Tetragonal NaBaZrBiO6 from first principles

NaBaZrBiO6 was derived from NaBaZrBiO6 (F-43m) by rearranging the Na and Ba atoms into a pattern of space group P4/nmm.

Method
The geometry is from PBE (VASP, 520 eV cutoff) under symmetry constraints. Single-point runs followed with the hybrid HSE06@PBE (GPAW). Values from the machine-learned potential MACE-MPA-0 follow a separate relaxation.

Computing times, on virtual CPUs of a shared server
Method | k-points | One run
PBE (VASP) | 3×3×2 | not given
HSE06@PBE (GPAW) | 2×2×1 | 2.8 min on 4 CPUs
MACE-MPA-0 | n/a | under 1 s on 1 CPU
One run is the wall time to compute the 20-atom cell from scratch, at fixed geometry with those k-points, plus any analysis of its bands, orbitals and charges, which differs between methods.

A machine-learned potential finds that this structure, once disturbed, distorts and gains at least 10 meV per atom. Spin-orbit coupling is left out of the properties listed below, though the crystal holds Bi.

Structure
Tetragonal, P4/nmm (No. 129, origin choice 1), with a = 5.945 Å, c = 8.446 Å
O 8j (0.252, 0.248, 0.244), 2c (1/2, 0, 0.499), 2c (1/2, 0, 0.001)
Na 2b (0, 0, 1/2)
Ba 2a (0, 0, 0)
Zr 2c (1/2, 0, 0.260)
Bi 2c (0, 1/2, 0.254)

Zr has 6 O at 2.02 to 2.19 Å; Bi has 6 O at 2.08 to 2.16 Å.

Properties
Property | Method and value
Band gap (eV) | PBE gives 1.20, HSE06@PBE gives 2.85
Formation energy (eV/atom) | PBE gives −2.190, MACE-MPA-0 gives −2.308
Volume per atom (Å³) | PBE gives 14.92, MACE-MPA-0 gives 15.15

In PBE the gap is nearly direct in this ordered cell; the valence edge is mainly O p; the conduction edge is mainly O p, Bi s and Zr d.

Stability
At 0 K, MACE-MPA-0 finds it unstable, with imaginary vibration at the zone centre (down to 100i cm⁻¹).